Relaxed structures: TiCoSb

In strained TiCoSb, one Sb atom in 8 was replaced by Ge, Sn or Te. All runs used one cell of 24 atoms, in which the atoms and the lattice normal to the strained plane relaxed.

Ge substituting for Sb in TiCoSb (R3m), under -2% of biaxial strain in the (111) plane (on the ordered crystal's own axes), 1 in 8, relaxed in PBEsol (VASP):
{"group": "R3m", "cell": {"a": 8.063, "c": 20.401}, "sites": [["Co", "3a", 0, 0, 0.1279], ["Co", "3a", 0, 0, 0.6253], ["Co", "9b", 0.0015, 0.5007, 0.1261], ["Co", "9b", 0.1694, 0.3387, 0.9582], ["Ge", "3a", 0, 0, 0.2496], ["Sb", "3a", 0, 0, 0.749], ["Sb", "9b", 0.0007, 0.5003, 0.7489], ["Sb", "9b", 0.1668, 0.3336, 0.5824], ["Ti", "3a", 0, 0, 0.5], ["Ti", "3a", 0, 0, 0.9997], ["Ti", "9b", 0.0073, 0.5037, 0.998], ["Ti", "9b", 0.1709, 0.3419, 0.8358]]}

Sn substituting for Sb in TiCoSb (R3m), under -2% of biaxial strain in the (111) plane (on the ordered crystal's own axes), 1 in 8, relaxed in PBEsol (VASP):
{"group": "R3m", "cell": {"a": 8.063, "c": 20.63}, "sites": [["Co", "3a", 0, 0, 0.125], ["Co", "3a", 0, 0, 0.626], ["Co", "9b", 0.0005, 0.5002, 0.1261], ["Co", "9b", 0.003, 0.5015, 0.6266], ["Sb", "3a", 0, 0, 0.749], ["Sb", "9b", 0.0005, 0.5002, 0.2488], ["Sb", "9b", 0.1667, 0.3335, 0.0822], ["Sn", "3a", 0, 0, 0.2483], ["Ti", "3a", 0, 0, 0.0001], ["Ti", "3a", 0, 0, 0.4999], ["Ti", "9b", 0.0007, 0.5003, 0.0001], ["Ti", "9b", 0.1672, 0.3343, 0.8334]]}

Te substituting for Sb in TiCoSb (R3m), under -2% of biaxial strain in the (111) plane (on the ordered crystal's own axes), 1 in 8, spin-polarized, relaxed in PBEsol (VASP):
{"group": "R3m", "cell": {"a": 8.063, "c": 20.537}, "sites": [["Co", "3a", 0, 0, 0.1271], ["Co", "3a", 0, 0, 0.6263], ["Co", "9b", 0.167, 0.334, 0.4592], ["Co", "9b", 0.1681, 0.3361, 0.9589], ["Sb", "3a", 0, 0, 0.7491], ["Sb", "9b", 0, 0.5, 0.7491], ["Sb", "9b", 0.0005, 0.5002, 0.249], ["Te", "3a", 0, 0, 0.2491], ["Ti", "3a", 0, 0, 0.5], ["Ti", "3a", 0, 0, 0.9999], ["Ti", "9b", 0.0019, 0.501, 0.4996], ["Ti", "9b", 0.1677, 0.3354, 0.3339]]}
